Relaxed structures from a DFT study of interstitial W in Y3Al5O12 (Ia-3d)

They can include metastable forms and reference structures, such as a clean host or a free molecule. Learned potentials proposed many of the starting structures, and made any amorphous part.

A periodic cell (Al20O48WY12, charge +4, atomic moments summing to 1.9 μB), relaxed in r2SCAN:
81
Lattice="6.0052 6.0052 -6.0052 6.0052 6.0052 6.0052 6.0052 -6.0052 -6.0052" pbc="T T T"
O 11.623 0.566 -10.159
Al 10.915 -1.073 -9.599
O 13.186 2.249 -8.671
O 9.304 1.359 -8.357
W 11.199 1.461 -8.352
Al 12.655 3.731 -7.831
O 8.381 3.423 -7.224
O 7.785 -0.359 -6.609
O 11.451 1.709 -6.466
O 6.593 -4.187 -6.404
O 12.666 4.317 -6.245
Al 9.021 -1.484 -6.036
Al 9.044 4.525 -6.015
Y 8.935 1.512 -5.943
Y 14.943 4.542 -5.942
Al 11.996 6.078 -5.927
O 6.639 1.793 -5.663
O 10.236 -0.35 -5.415
O 5.425 4.331 -5.357
O 7.809 5.669 -5.412
O 13.786 6.469 -5.394
O 8.42 -2.623 -4.789
O 14.38 2.611 -4.795
O 9.629 3.366 -4.804
Y 6.076 -2.867 -4.665
Y 12 3.016 -4.553
Al 6.168 2.935 -4.496
O 6.33 -0.562 -4.261
O 12.365 0.605 -4.195
O 11.673 5.426 -4.199
O 15.226 4.787 -3.69
O 8.649 1.202 -3.604
O 9.439 7.22 -3.61
O 4.834 2.795 -3.361
O 7.303 3.614 -3.354
O 13.139 8.456 -3.351
Al 7.442 0.093 -3.07
Y 4.464 0.014 -3.015
Y 10.52 0.031 -3.016
Al 9.079 3.007 -2.979
Al 14.908 3.011 -2.995
Y 7.689 5.923 -3.044
Al 10.581 6.022 -2.985
Y 13.535 6.028 -2.992
O 10.798 2.353 -2.666
O 13.182 3.619 -2.668
O 5.013 -2.404 -2.589
O 8.203 -1.374 -2.375
O 2.662 1.236 -2.422
O 9.467 4.786 -2.391
O 5.59 5.397 -1.954
O 6.326 0.648 -1.827
O 11.654 6.684 -1.773
Al 11.983 3.016 -1.56
Y 11.983 9.035 -1.493
Y 6.085 2.951 -1.438
O 8.455 2.648 -1.203
O 3.583 3.384 -1.24
O 9.569 8.707 -1.223
O 4.247 -0.349 -0.621
O 10.222 0.335 -0.594
O 7.781 6.341 -0.622
O 11.387 4.25 -0.435
Al 12.061 0.063 -0.061
Al 11.987 6.031 -0.051
Y 3.033 1.523 -0.035
Al 9.047 1.531 0.036
Y 9.036 4.524 -0.011
Al 8.981 7.52 -0.02
Al 6.046 5.947 0.095
O 5.364 1.821 0.39
O 6.6 4.214 0.371
O 10.225 6.43 0.611
O 9.635 2.675 1.279
Al 5.936 3.044 1.517
O 8.64 4.824 2.412
O 4.737 3.694 2.66
Al 3.069 2.943 2.942
Al 8.817 3.094 2.971
Al 7.499 6.034 3.025
O 6.365 5.396 4.234

A periodic cell (Al20O48WY12, charge +2), relaxed in r2SCAN:
81
Lattice="6.0052 6.0052 -6.0052 6.0052 6.0052 6.0052 6.0052 -6.0052 -6.0052" pbc="T T T"
O 11.765 0.543 -10.287
Al 10.903 -0.936 -9.689
O 13.197 2.394 -8.634
W 11.109 1.379 -8.524
O 9.144 1.347 -8.282
Al 12.156 3.266 -7.479
O 8.328 3.453 -7.191
O 7.773 -0.404 -6.593
O 11.519 1.815 -6.51
O 6.645 -4.175 -6.407
O 12.677 4.33 -6.282
Al 9.042 -1.492 -6.054
Y 8.92 1.506 -5.979
Al 9.05 4.524 -6.004
Y 14.936 4.512 -6.043
O 6.627 1.761 -5.689
O 10.26 -0.323 -5.491
O 7.836 5.666 -5.432
O 13.803 6.439 -5.386
O 5.397 4.272 -5.336
O 8.461 -2.608 -4.792
O 14.356 2.585 -4.819
O 9.665 3.355 -4.816
Y 6.098 -2.889 -4.56
Al 6.115 2.862 -4.483
Y 12.006 3.012 -4.49
O 6.354 -0.576 -4.218
O 12.359 0.609 -4.216
O 11.661 5.425 -4.215
O 15.246 4.708 -3.722
O 8.64 1.203 -3.62
O 9.426 7.247 -3.593
O 4.807 2.477 -3.376
O 7.298 3.548 -3.395
O 13.152 8.471 -3.368
Y 4.494 0.028 -3.006
Al 7.497 0.015 -3.009
Y 10.486 0.003 -3.009
Al 9.06 2.99 -2.992
Al 14.94 2.961 -3.014
Y 7.634 5.963 -3.011
Al 10.557 6.021 -2.998
Y 13.554 6.004 -2.995
O 13.194 3.603 -2.656
O 4.775 -2.423 -2.57
O 10.804 2.362 -2.639
O 8.583 -1.23 -2.392
O 2.63 1.21 -2.412
O 9.449 4.776 -2.4
O 5.631 5.232 -2.051
O 6.374 0.626 -1.794
O 11.664 6.638 -1.785
Y 6.066 2.962 -1.489
Al 11.994 3.02 -1.518
Y 11.998 9.013 -1.513
O 3.594 3.363 -1.257
O 8.458 2.628 -1.2
O 9.623 8.664 -1.213
O 4.26 -0.357 -0.617
O 10.257 0.342 -0.557
O 7.787 6.339 -0.628
O 11.369 4.231 -0.4
Al 0.095 0.08 -0.083
Al 6.015 0.076 0.048
Y 3.04 1.524 -0.008
Al 9.051 1.511 0.038
Y 9.04 4.493 0
Al 11.996 5.989 -0.037
Al 9 7.496 -0.022
Al 6.053 5.981 0.051
O 6.596 4.228 0.342
O 5.385 1.822 0.373
O 10.226 6.39 0.599
O 9.627 2.626 1.289
Al 5.962 3.048 1.494
O 8.627 4.82 2.389
O 4.776 3.674 2.638
Al 3.046 3.014 2.977
Al 8.859 3.09 3.015
Al 7.488 6.016 3.004
O 6.356 5.393 4.225

A periodic cell (Al20O48WY12, charge +2, atomic moments summing to 1.9 μB), relaxed in r2SCAN:
81
Lattice="6.0052 6.0052 -6.0052 6.0052 6.0052 6.0052 6.0052 -6.0052 -6.0052" pbc="T T T"
O 11.705 0.557 -10.33
Al 10.897 -0.934 -9.776
O 13.153 2.367 -8.599
W 11.178 1.295 -8.411
O 9.185 1.314 -8.315
Al 12.13 3.262 -7.418
O 8.358 3.441 -7.206
O 7.788 -0.394 -6.587
O 6.643 -4.177 -6.41
O 11.437 1.913 -6.358
O 12.686 4.359 -6.274
Y 14.922 4.512 -6.06
Al 9.04 -1.494 -6.041
Y 8.965 1.517 -5.994
Al 9.05 4.525 -6.013
O 6.642 1.753 -5.691
O 10.274 -0.337 -5.481
O 5.399 4.245 -5.361
O 7.827 5.666 -5.439
O 13.806 6.455 -5.385
O 8.441 -2.619 -4.789
O 14.348 2.59 -4.821
O 9.634 3.389 -4.788
Y 6.044 -2.931 -4.551
Al 6.116 2.84 -4.485
Y 11.987 3.055 -4.462
O 6.344 -0.595 -4.212
O 12.371 0.613 -4.178
O 11.663 5.443 -4.212
O 15.246 4.707 -3.738
O 8.648 1.191 -3.622
O 9.407 7.238 -3.594
O 4.805 2.445 -3.383
O 7.299 3.534 -3.401
O 13.168 8.478 -3.373
Y 7.663 5.892 -3.078
Y 4.498 0.046 -3.013
Al 7.495 0.008 -3.015
Y 10.487 -0.002 -3.005
Al 9.056 2.975 -2.994
Al 14.939 2.965 -3.018
Al 10.563 6.034 -2.99
Y 13.564 6.016 -2.994
O 4.799 -2.486 -2.561
O 10.802 2.37 -2.626
O 13.204 3.617 -2.638
O 8.575 -1.244 -2.402
O 2.63 1.217 -2.399
O 9.453 4.783 -2.398
O 5.642 5.203 -2.153
O 6.379 0.632 -1.797
O 11.672 6.643 -1.783
Y 6.056 2.973 -1.495
Al 12 3.028 -1.511
Y 12.013 9.005 -1.513
O 3.604 3.372 -1.256
O 8.446 2.637 -1.214
O 9.614 8.661 -1.223
O 4.262 -0.354 -0.619
O 10.244 0.339 -0.584
O 7.758 6.36 -0.635
O 11.38 4.233 -0.39
Al 12.091 0.088 -0.1
Al 6.021 0.094 0.048
Y 3.04 1.53 -0.019
Al 9.048 1.521 0.023
Y 9.031 4.509 -0.007
Al 12.009 5.987 -0.032
Al 8.989 7.502 -0.027
Al 6.063 6.027 0.113
O 6.592 4.249 0.336
O 5.385 1.834 0.372
O 10.222 6.397 0.587
O 9.612 2.671 1.243
Al 5.974 3.059 1.492
O 8.651 4.821 2.404
O 4.776 3.663 2.637
Al 3.04 3.01 2.978
Al 8.897 3.067 2.996
Al 7.503 6.007 3.024
O 6.362 5.38 4.23

A periodic cell (Al20O48WY12), relaxed in r2SCAN:
81
Lattice="6.0052 6.0052 -6.0052 6.0052 6.0052 6.0052 6.0052 -6.0052 -6.0052" pbc="T T T"
O 11.722 0.343 -10.219
Al 10.517 -0.039 -8.992
O 13.222 2.66 -8.718
O 9.393 1.202 -8.414
Al 11.994 3.044 -7.513
O 8.366 3.357 -7.211
O 7.808 -0.382 -6.601
O 11.417 1.802 -6.39
O 12.656 4.209 -6.361
O 6.349 -4.211 -6.298
Al 9.049 -1.506 -6.024
Al 11.981 0.005 -5.965
Y 9.008 1.502 -6.005
Al 9.027 4.509 -6.046
Y 14.999 4.506 -5.992
Al 12.053 5.976 -6.001
O 7.798 5.713 -5.662
O 6.63 1.783 -5.65
O 10.214 -0.353 -5.362
O 13.793 6.364 -5.383
O 8.663 -2.71 -4.795
O 14.391 2.648 -4.786
O 9.604 3.387 -4.804
Y 5.691 -2.681 -4.506
Al 6.005 2.984 -4.524
Y 12.012 3.002 -4.506
O 6.397 -0.524 -4.234
O 12.367 0.623 -4.225
O 11.628 5.411 -4.204
O 8.653 1.222 -3.626
O 15.369 4.801 -3.648
O 4.79 2.404 -3.394
O 7.237 3.529 -3.394
O 13.233 8.386 -3.36
O 9.3 7.215 -3.34
Y 4.505 0.028 -3.03
Al 7.527 0.021 -3.001
Y 10.51 0.015 -3.018
Al 9.04 2.962 -3.008
Al 15.01 3.035 -3.047
Al 10.506 5.988 -2.962
Y 13.514 6.008 -3.005
Al 14.974 9.004 -2.973
Y 7.509 5.686 -2.683
O 10.807 2.359 -2.65
O 13.213 3.6 -2.621
O 4.693 -2.371 -2.54
O 2.611 1.232 -2.48
O 8.681 -1.167 -2.401
O 9.474 4.691 -2.371
O 6.398 0.602 -1.786
O 11.659 6.65 -1.798
O 5.543 5.375 -1.69
Y 6.034 2.973 -1.502
Al 11.971 3.022 -1.497
Y 12.027 8.995 -1.502
O 3.634 3.469 -1.316
O 8.409 2.614 -1.216
O 9.612 8.683 -1.167
O 4.318 -0.465 -0.632
O 10.177 0.329 -0.602
O 11.381 4.319 -0.465
O 7.778 6.397 -0.526
Y 3.325 1.502 -0.327
Al 8.99 1.484 -0.001
Y 8.982 4.505 0.029
Al 12.017 6.049 -0.031
Al 9.011 7.527 0.019
O 11.41 10.177 0.327
O 5.479 1.772 0.391
O 6.606 4.219 0.389
O 10.226 6.397 0.6
O 9.538 2.613 1.23
W 1.507 1.5 1.499
Al 6.026 3.005 1.52
O 8.617 4.789 2.401
O 4.838 3.605 2.674
Al 7.487 6.004 2.981
Al 3.084 3.083 3.084
O 6.333 5.404 4.17
Al 5.926 5.926 5.924

A periodic cell (Al20O48WY12, charge +6), relaxed in r2SCAN:
81
Lattice="6.0052 6.0052 -6.0052 6.0052 6.0052 6.0052 6.0052 -6.0052 -6.0052" pbc="T T T"
O 11.626 0.863 -10.017
O 13.145 2.256 -8.577
O 9.371 1.36 -8.363
W 11.166 1.535 -8.36
Al 12.736 3.818 -7.835
O 8.38 3.396 -7.269
O 7.75 -0.322 -6.603
O 11.391 1.664 -6.516
O 6.569 -4.197 -6.42
O 12.691 4.301 -6.226
Al 9.015 4.528 -6.064
Al 8.961 -1.425 -5.953
Y 8.849 1.542 -5.898
Y 15.067 4.556 -5.866
Al 11.973 6.011 -5.913
O 6.579 1.827 -5.58
O 10.212 -0.323 -5.392
O 7.785 5.677 -5.431
O 13.794 6.478 -5.388
O 8.401 -2.645 -4.806
O 14.34 2.578 -4.825
O 9.604 3.39 -4.833
Y 6.104 -2.842 -4.721
Y 11.934 3.008 -4.591
Al 6.095 3.092 -4.487
O 6.295 -0.592 -4.266
O 12.356 0.608 -4.23
O 11.634 5.424 -4.199
O 8.622 1.223 -3.608
O 15.197 4.741 -3.62
O 9.381 7.211 -3.623
O 13.123 8.439 -3.378
O 7.3 3.62 -3.311
O 4.866 2.767 -3.213
Y 4.452 0.123 -3.059
Al 7.458 0.06 -3.135
Al 14.665 2.92 -3.097
Y 7.649 5.872 -3.103
Al 9.081 8.94 -3.056
Y 10.504 0.023 -3.019
Al 9.1 3.022 -3.015
Al 10.539 6.031 -2.985
Y 13.465 6.047 -3.032
O 10.779 2.329 -2.717
O 13.086 3.623 -2.692
O 5.04 -2.514 -2.56
Al 4.46 4.446 -2.542
O 8.255 -1.372 -2.431
O 2.608 1.265 -2.393
O 9.448 4.782 -2.403
O 6.359 0.491 -1.828
O 5.583 5.579 -1.842
O 11.628 6.698 -1.783
Al 11.91 2.996 -1.574
Y 11.938 9.033 -1.48
Y 6.422 2.666 -1.385
O 3.582 3.577 -1.271
O 8.579 2.615 -1.193
O 9.544 8.714 -1.234
O 4.225 -0.36 -0.667
O 10.255 0.362 -0.575
O 7.765 6.317 -0.634
O 11.364 4.259 -0.455
Al 11.951 6.073 -0.055
Al 8.947 7.513 -0.069
Y 3.025 1.514 -0.038
Y 9.058 4.548 -0.023
Al 9.106 1.521 0.1
Al 6.057 5.904 0.106
O 6.6 4.153 0.321
O 5.34 1.778 0.364
O 11.444 10.322 0.454
O 10.205 6.457 0.604
O 9.623 2.711 1.321
Al 5.901 3.021 1.495
O 8.663 4.878 2.398
O 4.722 3.678 2.632
Al 8.731 3.16 2.922
Al 7.478 6.043 2.996
O 6.362 5.388 4.174
Al 6.046 6.01 5.878

A periodic cell (Al20O48WY12, charge +1, atomic moments summing to 1.1 μB), relaxed in r2SCAN:
81
Lattice="6.0052 6.0052 -6.0052 6.0052 6.0052 6.0052 6.0052 -6.0052 -6.0052" pbc="T T T"
O 11.719 0.382 -10.22
Al 10.51 -0.031 -8.987
O 13.213 2.644 -8.714
O 9.394 1.211 -8.416
Al 11.983 3.043 -7.507
O 8.377 3.362 -7.216
O 7.8 -0.381 -6.605
O 11.411 1.795 -6.392
O 12.644 4.214 -6.364
O 6.433 -4.21 -6.283
Al 9.03 -1.51 -6.019
Al 11.967 0 -5.957
Y 9.004 1.501 -6.003
Al 9.038 4.505 -6.044
Y 14.996 4.512 -5.996
Al 12.043 5.979 -6.002
O 6.626 1.788 -5.654
O 7.809 5.711 -5.642
O 10.205 -0.367 -5.36
O 13.79 6.378 -5.392
O 8.583 -2.724 -4.797
O 14.395 2.651 -4.791
O 9.611 3.39 -4.797
Y 5.748 -2.663 -4.511
Al 6.005 2.985 -4.523
Y 12.017 3 -4.504
W 7.508 7.43 -4.425
O 6.393 -0.518 -4.234
O 12.366 0.618 -4.228
O 11.626 5.413 -4.213
O 15.375 4.807 -3.65
O 8.655 1.226 -3.622
O 4.791 2.403 -3.386
O 7.237 3.529 -3.383
O 9.301 7.216 -3.382
O 13.235 8.395 -3.374
Al 15.01 3.044 -3.054
Y 4.505 0.037 -3.04
Al 7.524 0.032 -2.998
Y 10.51 0.017 -3.019
Al 9.054 2.954 -3.003
Al 10.511 5.983 -2.971
Y 13.513 6.014 -3.011
Al 14.983 9.005 -2.976
Al 9.084 -2.906 -2.922
O 4.713 -2.356 -2.569
O 10.817 2.357 -2.636
O 13.221 3.603 -2.622
Y 7.509 5.621 -2.62
O 2.618 1.231 -2.484
O 8.671 -1.164 -2.4
O 9.476 4.696 -2.36
O 6.385 0.613 -1.789
O 11.652 6.653 -1.804
O 5.54 5.363 -1.695
Y 6.031 2.953 -1.495
Al 11.991 3.016 -1.493
Y 12.03 8.999 -1.508
O 3.631 3.455 -1.304
O 8.408 2.626 -1.209
O 9.605 8.675 -1.18
O 4.298 -0.434 -0.646
O 10.193 0.344 -0.601
O 11.385 4.307 -0.453
O 7.779 6.385 -0.528
Y 3.263 1.508 -0.34
Al 9 1.492 0.003
Y 8.986 4.498 0.05
Al 12.017 6.057 -0.042
Al 9.011 7.526 0.018
O 11.416 10.188 0.334
O 5.431 1.775 0.379
O 6.607 4.212 0.377
O 10.225 6.389 0.6
O 9.584 2.624 1.228
Al 6.016 3 1.511
O 8.631 4.792 2.39
O 4.823 3.604 2.659
Al 7.492 6.001 2.97
O 6.345 5.403 4.168
Al 5.931 5.925 5.909

A periodic cell (Al20O48WY12, charge +3, atomic moments summing to 1 μB), relaxed in r2SCAN:
81
Lattice="6.0052 6.0052 -6.0052 6.0052 6.0052 6.0052 6.0052 -6.0052 -6.0052" pbc="T T T"
O 11.739 0.799 -10.211
O 13.209 2.387 -8.653
W 11.223 1.55 -8.414
Al 10.065 -0.913 -8.26
O 9.373 0.724 -8.111
Al 12.672 3.861 -7.871
O 9.621 -2.36 -7.279
O 8.491 3.339 -7.28
O 6.635 -4.193 -6.468
O 7.71 -0.412 -6.521
O 11.419 1.712 -6.475
O 12.707 4.327 -6.243
Al 9.063 4.499 -6.057
Al 6.029 -5.968 -6.023
Al 8.941 -1.464 -5.871
Y 8.904 1.495 -5.937
Y 15.079 4.529 -5.906
Al 11.998 6.055 -5.948
O 6.592 1.829 -5.633
O 7.819 5.63 -5.46
O 10.214 -0.363 -5.376
O 13.806 6.448 -5.353
O 14.355 2.544 -4.861
O 8.427 -2.696 -4.779
O 9.618 3.366 -4.824
Y 6.082 -2.91 -4.68
Y 11.968 2.986 -4.618
Al 5.99 3.036 -4.488
O 6.351 -0.545 -4.255
O 12.364 0.599 -4.214
O 11.602 5.422 -4.229
O 15.278 4.644 -3.698
O 8.671 1.223 -3.616
O 9.372 7.188 -3.624
O 7.249 3.575 -3.369
O 13.248 8.437 -3.362
O 4.78 2.438 -3.327
Y 4.498 0.094 -3.062
Al 7.473 0.119 -3.087
Al 14.875 2.896 -3.147
Y 7.539 5.901 -3.097
Y 13.443 6.023 -3.073
Y 10.52 0.018 -2.998
Al 9.06 3.01 -3.016
Al 10.502 5.997 -2.996
Al 9.068 8.915 -3.038
O 10.79 2.359 -2.695
O 13.182 3.595 -2.726
O 5.024 -2.291 -2.63
O 8.302 -1.305 -2.391
O 2.623 1.25 -2.38
O 9.401 4.762 -2.405
O 6.379 0.586 -1.794
O 5.678 5.414 -1.796
O 11.638 6.656 -1.815
Al 11.985 3.011 -1.592
Y 6.172 2.893 -1.474
Y 12.007 9.037 -1.484
O 8.451 2.617 -1.204
O 9.596 8.69 -1.245
O 4.242 -0.342 -0.643
O 10.233 0.376 -0.604
O 7.795 6.325 -0.645
O 11.363 4.23 -0.458
Al 8.985 7.494 -0.09
Y 2.998 1.481 -0.035
Y 9.04 4.524 -0.045
Al 11.969 6.04 -0.044
Al 9.052 1.52 0.052
Al 6.064 5.958 0.063
O 5.372 1.815 0.368
O 6.627 4.194 0.368
O 11.426 10.277 0.402
O 10.22 6.406 0.561
O 9.641 2.664 1.289
Al 5.992 3.017 1.516
O 8.662 4.875 2.39
O 4.764 3.637 2.641
Al 8.941 3.177 2.946
Al 7.493 6.041 3.015
O 6.375 5.396 4.21

A periodic cell (Al20O48WY12, charge +3, atomic moments summing to 2.8 μB), relaxed in r2SCAN:
81
Lattice="6.0052 6.0052 -6.0052 6.0052 6.0052 6.0052 6.0052 -6.0052 -6.0052" pbc="T T T"
O 11.646 0.701 -10.251
Al 10.873 -0.801 -9.678
O 13.251 2.337 -8.645
O 9.283 1.336 -8.352
W 11.282 1.517 -8.28
Al 12.676 3.843 -7.878
O 8.391 3.44 -7.234
O 7.787 -0.367 -6.598
O 6.608 -4.179 -6.442
O 11.35 1.697 -6.281
O 12.685 4.311 -6.251
Al 9.016 -1.5 -6.039
Y 8.991 1.516 -5.991
Al 9.038 4.533 -6.016
Y 14.945 4.52 -5.942
Al 12.008 6.075 -5.924
O 6.621 1.815 -5.666
O 10.233 -0.407 -5.391
O 7.798 5.675 -5.419
O 13.805 6.452 -5.371
O 5.383 4.353 -5.264
O 8.417 -2.64 -4.798
O 14.376 2.587 -4.8
O 9.596 3.401 -4.787
Y 6.051 -2.893 -4.672
Y 11.979 3.013 -4.562
Al 6.087 2.91 -4.458
O 6.344 -0.557 -4.261
O 11.678 5.422 -4.199
O 12.369 0.569 -4.141
O 15.255 4.726 -3.681
O 8.664 1.219 -3.624
O 9.439 7.213 -3.609
O 4.801 2.438 -3.359
O 13.146 8.469 -3.365
O 7.259 3.589 -3.343
Al 7.457 0.124 -3.09
Y 7.671 5.927 -3.053
Al 9.073 8.945 -3.059
Y 10.503 0.021 -3.011
Y 4.471 0.067 -3.036
Al 9.056 3.007 -2.991
Al 14.929 2.963 -3.004
Al 10.579 6.011 -2.988
Y 13.567 6.026 -2.974
O 10.789 2.365 -2.664
O 13.204 3.616 -2.675
O 5.035 -2.363 -2.594
O 8.266 -1.317 -2.383
O 2.618 1.209 -2.381
O 9.445 4.79 -2.387
O 5.594 5.396 -2.039
O 6.358 0.592 -1.802
O 11.667 6.672 -1.785
Al 11.992 3.028 -1.577
Y 6.033 2.965 -1.468
Y 12.016 9.018 -1.502
O 3.604 3.376 -1.252
O 8.435 2.637 -1.211
O 9.599 8.708 -1.214
O 4.249 -0.341 -0.603
O 10.219 0.331 -0.594
O 7.752 6.354 -0.623
O 11.392 4.247 -0.441
Al 12.064 0.094 -0.07
Al 11.996 6.031 -0.052
Y 3.036 1.52 -0.036
Al 9.038 1.528 0.027
Y 9.018 4.518 -0.013
Al 8.977 7.51 -0.034
Al 6.03 5.982 0.147
O 6.588 4.229 0.349
O 5.38 1.823 0.382
O 10.215 6.401 0.569
O 9.628 2.684 1.252
Al 5.944 3.054 1.504
O 8.655 4.81 2.417
O 4.742 3.678 2.658
Al 8.859 3.057 2.973
Al 7.499 5.984 3.061
O 6.346 5.36 4.263

A periodic cell (Al20O48WY12, charge +5, atomic moments summing to 0.9 μB), relaxed in r2SCAN:
81
Lattice="6.0052 6.0052 -6.0052 6.0052 6.0052 6.0052 6.0052 -6.0052 -6.0052" pbc="T T T"
O 11.598 0.54 -10.151
O 13.048 2.162 -8.642
O 9.365 1.39 -8.373
W 11.164 1.37 -8.338
Al 12.609 3.695 -7.813
O 8.401 3.403 -7.234
O 7.804 -0.345 -6.623
O 11.439 1.694 -6.474
O 6.585 -4.187 -6.396
O 12.646 4.311 -6.241
Al 9.026 -1.48 -6.027
Al 9.052 4.522 -6.028
Y 14.926 4.539 -5.952
Y 8.93 1.511 -5.893
Al 11.987 6.074 -5.929
O 6.654 1.783 -5.662
O 10.246 -0.344 -5.404
O 5.437 4.31 -5.376
O 7.81 5.666 -5.418
O 13.781 6.466 -5.398
O 8.413 -2.625 -4.78
O 14.385 2.622 -4.792
O 9.621 3.372 -4.794
Y 6.054 -2.863 -4.672
Al 6.184 2.919 -4.498
Y 12 3.025 -4.539
O 6.32 -0.571 -4.263
O 12.37 0.629 -4.178
O 11.668 5.434 -4.195
O 15.233 4.805 -3.682
O 8.641 1.189 -3.586
Al 4.922 4.877 -3.646
O 9.422 7.232 -3.597
O 4.846 2.812 -3.359
O 13.17 8.465 -3.352
O 7.294 3.627 -3.344
Al 7.436 0.063 -3.067
Y 7.725 5.895 -3.094
Y 10.533 0.042 -3.003
Y 4.463 0.062 -3.037
Al 9.086 3.003 -2.967
Al 14.904 3.033 -2.987
Al 10.584 6.037 -2.977
Y 13.519 6.031 -3.016
O 10.8 2.353 -2.66
O 13.181 3.635 -2.665
O 4.978 -2.467 -2.585
O 8.152 -1.435 -2.386
O 2.664 1.264 -2.41
O 9.478 4.788 -2.392
O 5.584 5.471 -1.97
O 6.327 0.641 -1.828
O 11.666 6.698 -1.779
Al 11.985 3.02 -1.557
Y 11.998 9.036 -1.492
Y 6.101 2.918 -1.425
O 8.457 2.649 -1.204
O 3.607 3.404 -1.236
O 9.548 8.706 -1.239
O 4.245 -0.346 -0.633
O 10.22 0.326 -0.595
O 7.773 6.342 -0.615
O 11.393 4.259 -0.439
Al 12.062 0.06 -0.077
Al 11.994 6.032 -0.058
Y 3.033 1.53 -0.043
Al 9.046 1.53 0.035
Y 9.044 4.535 -0.021
Al 8.976 7.525 -0.022
Al 6.069 5.951 0.147
O 5.364 1.818 0.402
O 6.603 4.214 0.363
O 10.232 6.446 0.6
O 9.633 2.684 1.273
Al 5.954 3.044 1.519
O 8.65 4.863 2.401
O 4.758 3.704 2.661
Al 3.103 2.967 2.935
Al 8.833 3.155 2.953
Al 7.508 6.059 3.036
O 6.379 5.398 4.232

A periodic cell (Al20O48WY12, charge +5, atomic moments summing to 0.9 μB), relaxed in r2SCAN:
81
Lattice="6.0052 6.0052 -6.0052 6.0052 6.0052 6.0052 6.0052 -6.0052 -6.0052" pbc="T T T"
O 11.628 0.585 -10.165
Al 9.102 -2.905 -9.086
Al 9.057 2.975 -8.967
Al 10.493 0.001 -8.93
Al 14.936 2.963 -8.948
O 13.188 2.35 -8.625
O 9.349 1.213 -8.335
Al 12.009 3.013 -7.496
O 8.326 3.365 -7.221
O 7.74 -0.654 -6.638
O 6.821 -3.859 -6.462
O 12.591 4.262 -6.402
O 11.387 1.835 -6.34
Al 11.974 0.103 -6.058
Y 8.965 1.531 -5.996
Al 8.921 4.517 -6.033
Y 14.944 4.486 -6.026
Al 9.142 -1.536 -5.935
Al 5.869 0.087 -5.856
Al 5.88 5.801 -5.768
O 6.639 1.734 -5.597
O 7.687 5.684 -5.475
O 10.229 -0.306 -5.385
O 13.793 6.408 -5.447
O 14.364 2.69 -4.779
O 9.542 3.383 -4.776
O 8.445 -2.604 -4.727
Y 11.873 3.199 -4.585
Al 6 2.945 -4.473
Y 5.907 -3.026 -4.413
O 6.289 -0.591 -4.161
O 12.438 0.616 -4.192
O 11.638 5.446 -4.236
O 8.58 1.213 -3.58
O 15.359 4.846 -3.607
O 9.382 7.194 -3.568
O 7.17 3.637 -3.358
O 13.189 8.477 -3.35
O 4.78 2.398 -3.339
Y 13.534 6.163 -3.176
Y 10.275 -0.148 -3.08
Y 4.411 0.004 -2.963
Al 7.402 0.017 -2.959
Al 8.882 3.01 -3.023
Al 10.518 5.975 -2.97
Y 7.509 5.999 -2.94
O 10.994 2.103 -2.666
O 13.206 3.517 -2.682
O 4.773 -2.412 -2.588
O 8.526 -1.226 -2.354
O 2.532 1.322 -2.416
O 9.416 4.723 -2.412
W 12.694 1.414 -2.281
O 6.299 0.664 -1.772
O 11.685 6.569 -1.764
O 5.614 5.367 -1.72
Y 5.989 2.99 -1.492
Y 11.916 8.858 -1.454
O 8.422 2.627 -1.229
O 3.586 3.346 -1.203
O 9.553 8.609 -1.204
Al 12.791 3.893 -1.047
O 4.158 -0.363 -0.593
O 10.319 0.333 -0.583
O 7.762 6.314 -0.578
O 11.349 4.329 -0.249
Al 5.982 0.013 -0.053
Y 9.128 4.472 -0.058
Al 9.061 1.487 -0.029
Al 8.916 7.517 0.038
Y 3.076 1.493 0.155
O 5.362 1.78 0.353
O 11.37 10.109 0.364
O 6.583 4.294 0.703
O 10.157 6.451 0.659
O 9.643 2.569 1.23
Al 5.885 2.876 1.55
O 8.76 4.696 2.33
Al 7.116 5.061 2.295
O 4.752 3.597 2.685
O 6.402 5.467 3.992
